Relaxed structures: TiVFeCo

Biaxial strain was applied to TiVFeCo in the (001) plane. Positive strain is tensile. The atoms and the rest of the lattice relaxed, so that the only stress is the imposed one.

TiVFeCo (F-43m), spin-polarized, relaxed in PBEsol (GPAW):
{"group": "F-43m", "cell": {"a": 5.786}, "sites": [["Co", "4c", 0.25, 0.25, 0.25], ["Fe", "4d", 0.25, 0.25, 0.75], ["Ti", "4a", 0, 0, 0], ["V", "4b", 0, 0, 0.5]]}

TiVFeCo (F-43m), -1.6% biaxial strain in the (001) plane, spin-polarized, relaxed in r2SCAN (VASP):
{"group": "I-4m2", "cell": {"a": 4.083, "c": 5.934}, "sites": [["Co", "2c", 0, 0.5, 0.25], ["Fe", "2d", 0, 0.5, 0.75], ["Ti", "2a", 0, 0, 0], ["V", "2b", 0, 0, 0.5]]}

TiVFeCo (F-43m), -1.6% biaxial strain in the (001) plane, spin-polarized, relaxed in PBEsol (GPAW):
{"group": "I-4m2", "cell": {"a": 4.026, "c": 5.896}, "sites": [["Co", "2c", 0, 0.5, 0.25], ["Fe", "2d", 0, 0.5, 0.75], ["Ti", "2a", 0, 0, 0], ["V", "2b", 0, 0, 0.5]]}

TiVFeCo (F-43m), -0.8% biaxial strain in the (001) plane, spin-polarized, relaxed in r2SCAN (VASP):
{"group": "I-4m2", "cell": {"a": 4.116, "c": 5.899}, "sites": [["Co", "2c", 0, 0.5, 0.25], ["Fe", "2d", 0, 0.5, 0.75], ["Ti", "2a", 0, 0, 0], ["V", "2b", 0, 0, 0.5]]}

TiVFeCo (F-43m), -0.8% biaxial strain in the (001) plane, spin-polarized, relaxed in PBEsol (GPAW):
{"group": "I-4m2", "cell": {"a": 4.058, "c": 5.84}, "sites": [["Co", "2c", 0, 0.5, 0.25], ["Fe", "2d", 0, 0.5, 0.75], ["Ti", "2a", 0, 0, 0], ["V", "2b", 0, 0, 0.5]]}

TiVFeCo (F-43m), +0.8% biaxial strain in the (001) plane, spin-polarized, relaxed in r2SCAN (VASP) (doubtful):
{"group": "I-4m2", "cell": {"a": 4.183, "c": 5.839}, "sites": [["Co", "2c", 0, 0.5, 0.25], ["Fe", "2d", 0, 0.5, 0.75], ["Ti", "2a", 0, 0, 0], ["V", "2b", 0, 0, 0.5]]}

TiVFeCo (F-43m), +0.8% biaxial strain in the (001) plane, spin-polarized, relaxed in PBEsol (GPAW):
{"group": "I-4m2", "cell": {"a": 4.124, "c": 5.733}, "sites": [["Co", "2c", 0, 0.5, 0.25], ["Fe", "2d", 0, 0.5, 0.75], ["Ti", "2a", 0, 0, 0], ["V", "2b", 0, 0, 0.5]]}

TiVFeCo (F-43m), +1.6% biaxial strain in the (001) plane, spin-polarized, relaxed in r2SCAN (VASP) (doubtful):
{"group": "I-4m2", "cell": {"a": 4.216, "c": 5.812}, "sites": [["Co", "2d", 0, 0.5, 0.75], ["Fe", "2c", 0, 0.5, 0.25], ["Ti", "2a", 0, 0, 0], ["V", "2b", 0, 0, 0.5]]}

TiVFeCo (F-43m), +1.6% biaxial strain in the (001) plane, spin-polarized, relaxed in PBEsol (GPAW):
{"group": "I-4m2", "cell": {"a": 4.156, "c": 5.683}, "sites": [["Co", "2c", 0, 0.5, 0.25], ["Fe", "2d", 0, 0.5, 0.75], ["Ti", "2a", 0, 0, 0], ["V", "2b", 0, 0, 0.5]]}

TiVFeCo (F-43m), +1.6% biaxial strain in the (001) plane, other dimensions held, spin-polarized, relaxed in r2SCAN (VASP) (doubtful):
{"group": "I-4m2", "cell": {"a": 4.216, "c": 5.868}, "sites": [["Co", "2d", 0, 0.5, 0.75], ["Fe", "2c", 0, 0.5, 0.25], ["Ti", "2a", 0, 0, 0], ["V", "2b", 0, 0, 0.5]]}

TiVFeCo (F-43m), +1.6% biaxial strain in the (001) plane, other dimensions held, spin-polarized, relaxed in PBEsol (GPAW):
{"group": "I-4m2", "cell": {"a": 4.156, "c": 5.786}, "sites": [["Co", "2c", 0, 0.5, 0.25], ["Fe", "2d", 0, 0.5, 0.75], ["Ti", "2a", 0, 0, 0], ["V", "2b", 0, 0, 0.5]]}
